Ru6Ga5Sn (Cmmm)

Ru6Ga5Sn was derived from Ru6Al5Ge (Cmmm) by replacing Ge by Sn, then replacing Al by Ga.

How was it computed?
VASP relaxed the cell in r2SCAN, with PBE PAW potentials (Ga_d, Ru_pv, Sn_d), a 450 eV cutoff, Gaussian smearing of 0.1 eV. A copy was also relaxed with the machine-learned potential PET-OMat-S.

Computing times, on virtual CPUs of a shared Intel Xeon server
Method | k-points | One run
r2SCAN (VASP) | 8×8×5 | 5.4 min on 16 CPUs
PET-OMat-S | n/a | under 1 s on 1 CPU
One run is the wall time to compute the 12-atom cell from scratch, at fixed geometry with those k-points, plus any analysis of its bands, orbitals and charges, which differs between methods.

The density of states is a broadened average over interpolated bands, and can be 20% or more from the value at the Fermi level itself.

What does the calculation predict?
Property | r2SCAN | PET-OMat-S
Formation energy (eV/atom) | −0.278 | −0.216
Volume per atom (Å³) | 14.02 | 14.44
Bulk modulus (GPa) | n/a | 191
Density of states within 0.4 eV of E_F (states/eV per atom) | 0.72 | n/a

It has no band gap in r2SCAN, and the states at the Fermi level are mainly Ru d.

What is known of its stability?
At 0 K, PET-OMat-S finds no imaginary vibration at the zone centre.

Where are the atoms?
The crystal is orthorhombic (Cmmm). Its primitive cell in extended XYZ format, in Å:
12
Lattice="2.147 -6.4403 0 2.147 6.4403 0 0 0 6.0815" pbc="T T T"
Ga 2.147 0 0
Ga 2.147 -4.305 0
Ga 2.147 4.305 0
Ga 2.147 -4.271 3.041
Ga 2.147 4.271 3.041
Sn 2.147 0 3.041
Ru 0 0 1.471
Ru 0 0 4.611
Ru 2.147 -2.191 1.497
Ru 2.147 2.191 4.585
Ru 2.147 2.191 1.497
Ru 2.147 -2.191 4.585